Relaxed structures: K3MnH5

One point defect at a time was put into K3MnH5: H vacancy (1-fold site); K vacancy (10-fold site); Mn interstitial. The perfect cell has 36 atoms. Its lattice was held, and the atoms relaxed.

K3MnH5 (I4/mcm), spin-polarized, not the ground state, relaxed in r2SCAN:
{"group": "I4/mcm", "cell": {"a": 7.533, "c": 11.614}, "sites": [["H", "4c", 0, 0, 0], ["H", "16l", 0.1296, 0.3704, 0.1566], ["K", "4a", 0, 0, 0.25], ["K", "8h", 0.182, 0.318, 0.5], ["Mn", "4b", 0, 0.5, 0.25]]}

K3MnH5 (I4/mcm), spin-polarized, not the ground state, relaxed in PBEsol:
{"group": "I4/mcm", "cell": {"a": 7.458, "c": 11.453}, "sites": [["H", "4c", 0, 0, 0], ["H", "16l", 0.1289, 0.3711, 0.1563], ["K", "4a", 0, 0, 0.25], ["K", "8h", 0.1818, 0.3182, 0.5], ["Mn", "4b", 0, 0.5, 0.25]]}

A neutral H vacancy (1-fold site) in K3MnH5 (I4/mcm), 36-atom cell, spin-polarized, not the ground state, relaxed in r2SCAN:
35
Lattice="-7.5329 0 0 0 -7.5329 0 0 0 11.6136" pbc="T T T"
K -6.157 -2.391 0.033
H -4.615 -0.848 1.65
H -6.541 -4.733 1.763
H -0.967 -2.775 1.763
H -2.658 -6.424 2.054
Mn -0.123 -3.889 2.81
Mn -3.757 -7.523 2.908
K -3.789 -3.759 2.877
K -7.525 -0.023 2.877
H -4.783 -6.602 3.994
H -2.835 -1.016 3.994
H -0.767 -4.534 4.271
K -2.386 -6.152 5.781
K -6.148 -5.182 5.835
H -3.787 -3.781 5.803
K -1.415 -2.381 5.835
K -5.142 -1.376 5.813
H -0.015 -0.021 5.803
H -4.741 -6.557 7.628
H -6.592 -2.826 7.57
H -2.791 -0.975 7.628
H -1.023 -4.789 7.694
K -3.793 -3.779 8.706
Mn -0.007 -3.773 8.703
Mn -3.782 -0.016 8.708
K -0.012 -0.026 8.706
H -4.785 -1.018 9.742
H -2.833 -6.599 9.838
H -6.541 -4.73 9.783
H -0.964 -2.775 9.783
K -1.38 -5.147 11.547
H -0.013 -7.526 11.599
K -5.148 -6.159 11.59
H -3.759 -3.779 11.599
K -2.392 -1.382 11.59

A neutral H vacancy (1-fold site) in K3MnH5 (I4/mcm), 36-atom cell, spin-polarized, not the ground state, relaxed in PBEsol:
35
Lattice="-7.458 0 0 0 -7.458 0 0 0 11.453" pbc="T T T"
K -6.104 -2.375 0.01
H -6.455 -4.616 1.709
H -0.887 -2.726 1.709
H -4.64 -0.911 1.713
H -2.697 -6.426 1.944
Mn -0.153 -3.882 2.754
K -3.775 -3.737 2.82
K -0.008 -0.046 2.82
Mn -3.74 -0.011 2.879
H -4.717 -6.535 3.961
H -2.806 -0.988 3.961
H -0.698 -4.427 4.261
K -2.355 -6.084 5.688
H -3.77 -3.738 5.705
H -0.009 -0.041 5.705
K -6.083 -5.147 5.771
K -1.418 -2.354 5.771
K -5.074 -1.345 5.755
H -4.687 -6.502 7.52
H -6.529 -2.8 7.455
H -2.773 -0.958 7.52
H -1.003 -4.732 7.573
K -3.753 -3.743 8.596
Mn -0.004 -3.733 8.576
Mn -3.738 -0.009 8.594
K -0.014 -0.024 8.596
H -6.475 -4.678 9.64
H -0.949 -2.746 9.64
H -4.721 -0.992 9.624
H -2.797 -6.526 9.698
H -0.008 -7.445 11.438
K -5.088 -6.105 11.448
K -1.356 -5.085 11.387
H -3.716 -3.737 11.438
K -2.376 -1.359 11.448

A neutral K vacancy (10-fold site) in K3MnH5 (I4/mcm), 36-atom cell, spin-polarized, not the ground state, relaxed in r2SCAN:
{"group": "P422", "cell": {"a": 7.533, "c": 11.614}, "sites": [["H", "2g", 0, 0, 0.2654], ["H", "2h", 0.5, 0.5, 0.252], ["H", "8p", 0.1302, 0.3723, 0.5934], ["H", "8p", 0.148, 0.4214, 0.9015], ["K", "1b", 0, 0, 0.5], ["K", "1c", 0.5, 0.5, 0], ["K", "1d", 0.5, 0.5, 0.5], ["K", "8p", 0.1855, 0.3073, 0.2522], ["Mn", "2e", 0, 0.5, 0], ["Mn", "2f", 0, 0.5, 0.5]]}

A neutral K vacancy (10-fold site) in K3MnH5 (I4/mcm), 36-atom cell, spin-polarized, not the ground state, relaxed in PBEsol:
{"group": "P422", "cell": {"a": 7.458, "c": 11.453}, "sites": [["H", "2g", 0, 0, 0.2669], ["H", "2h", 0.5, 0.5, 0.2508], ["H", "8p", 0.1298, 0.3736, 0.5938], ["H", "8p", 0.1479, 0.4209, 0.9011], ["K", "1b", 0, 0, 0.5], ["K", "1c", 0.5, 0.5, 0], ["K", "1d", 0.5, 0.5, 0.5], ["K", "8p", 0.1847, 0.307, 0.2518], ["Mn", "2e", 0, 0.5, 0], ["Mn", "2f", 0, 0.5, 0.5]]}

A neutral Mn interstitial in K3MnH5 (I4/mcm), 36-atom cell, spin-polarized, not the ground state, relaxed in r2SCAN:
37
Lattice="-7.5329 0 0 0 -7.5329 0 0 0 11.6136" pbc="T T T"
K -1.381 -5.238 0.111
H -3.746 -3.83 0.054
K -2.31 -1.482 0.131
H -4.415 -0.809 1.72
H -0.836 -2.958 1.759
H -6.336 -4.739 1.853
H -2.75 -5.984 2.432
K -6.995 -0.554 2.588
K -3.866 -3.664 2.844
Mn -0.079 -4.136 2.883
Mn -3.701 -7.383 3.049
H -2.068 -0.428 3.503
Mn -1.559 -6.306 3.624
H -1.337 -4.641 4.056
H -6.708 -3.018 4.057
H -4.872 -7.131 4.286
H -0.526 -6.888 4.844
K -1.5 -2.259 5.551
K -6.208 -5.202 5.698
H -3.853 -3.649 6.031
K -5.259 -1.514 5.957
K -2.7 -5.955 6.269
H -7.058 -2.479 7.55
H -2.732 -0.886 7.632
H -5.033 -6.873 7.711
H -0.77 -5.003 7.701
Mn -0.025 -3.747 8.668
Mn -3.844 -0.119 8.773
K -0.112 -0.02 8.829
K -3.685 -3.734 8.923
H -6.308 -4.506 9.649
H -2.923 -6.484 9.713
H -1.094 -3.017 9.854
H -4.596 -1.237 9.864
H -7.438 -0.12 11.454
K -5.129 -6.168 11.611
K -6.121 -2.555 11.596

A neutral Mn interstitial in K3MnH5 (I4/mcm), 36-atom cell, spin-polarized, not the ground state, relaxed in PBEsol:
37
Lattice="-7.458 0 0 0 -7.458 0 0 0 11.453" pbc="T T T"
K -1.376 -5.177 0.068
H -3.758 -3.803 0.082
K -2.29 -1.484 0.174
H -0.722 -2.971 1.661
H -4.358 -0.81 1.727
H -6.432 -5.06 2.005
H -2.69 -5.981 2.293
K -6.856 -0.502 2.565
K -3.906 -3.7 2.843
Mn -0.096 -4.075 2.869
Mn -3.6 -7.336 3.01
H -1.961 -0.429 3.358
Mn -1.544 -6.22 3.525
H -1.384 -4.561 3.966
H -6.649 -3.009 3.998
H -4.648 -6.977 4.312
H -0.513 -6.755 4.746
K -1.505 -2.235 5.489
K -6.149 -5.133 5.67
H -3.826 -3.617 5.918
K -5.192 -1.482 5.891
K -2.678 -5.899 6.175
H -0.761 -4.905 7.543
H -6.998 -2.421 7.46
H -2.756 -0.884 7.506
H -5 -6.813 7.62
Mn -0.049 -3.686 8.538
K -0.134 -7.45 8.722
Mn -3.805 -0.097 8.661
K -3.668 -3.657 8.787
H -2.865 -6.361 9.501
H -6.292 -4.461 9.513
H -1.101 -2.983 9.722
H -4.495 -1.158 9.817
H -7.384 -0.105 11.338
K -5.067 -6.13 11.428
K -6.073 -2.507 11.387
